Crystal record: As4SeO7 (P-1)

This crystal was built from P4SeO7 (P-1) by replacing P by As.

Method
rev-vdW-DF2: plane-wave DFT (VASP), gave the structure
HSE06+D3(BJ): hybrid DFT (VASP), at the rev-vdW-DF2 geometry
MACE-MPA-0+D3(BJ): machine-learned potential, relaxed for itself

Computing times, on virtual CPUs of a shared AMD EPYC server
Method | k-points | One run
rev-vdW-DF2 (VASP) | 3×3×3 | 3.1 min on 4 CPUs
r2SCAN+D3(BJ) (VASP) | 3×3×3 | 5.6 min on 2 CPUs
r2SCAN-L (VASP) | 3×3×3 | 10 min on 2 CPUs
HSE06+D3(BJ) (VASP) | 2×2×2 | 4.5 min on 16 CPUs
MACE-MPA-0+D3(BJ) | n/a | under 1 s on 1 CPU
One run is the wall time to compute the 24-atom cell from scratch, at fixed geometry with those k-points, plus any analysis of its bands, orbitals and charges, which differs between methods.

Structure
Triclinic, P-1 (No. 2), with a = 6.835 Å, b = 7.289 Å, c = 8.625 Å, α = 94.7°, β = 105.0°, γ = 98.5°
O 2i (0.040, 0.305, 0.443), 2i (0.055, 0.044, 0.189), 2i (0.008, 0.410, 0.136), 2i (0.287, 0.258, 0.949), 2i (0.709, 0.018, 0.304), 2i (0.315, 0.881, 0.006), 2i (0.666, 0.383, 0.245)
As 2i (0.176, 0.295, 0.279), 2i (0.212, 0.034, 0.875), 2i (0.769, 0.256, 0.404), 2i (0.733, 0.380, 0.049)
Se 2i (0.377, 0.726, 0.396)

Properties
Property | Method and value
Band gap (eV) | rev-vdW-DF2 gives 2.01, HSE06+D3(BJ) gives 3.19
Formation energy (eV/atom) | rev-vdW-DF2 gives −1.039, MACE-MPA-0+D3(BJ) gives −1.140
Volume per atom (Å³) | rev-vdW-DF2 gives 16.97, MACE-MPA-0+D3(BJ) gives 17.00
Bulk modulus (GPa) | MACE-MPA-0+D3(BJ) gives 23
Harmonic-mean hole mass (m_e) | rev-vdW-DF2 gives 1.74

In rev-vdW-DF2 the gap is indirect; the valence edge is mainly Se p.

Stability
At 0 K, MACE-MPA-0+D3(BJ) finds no imaginary vibration at the zone centre.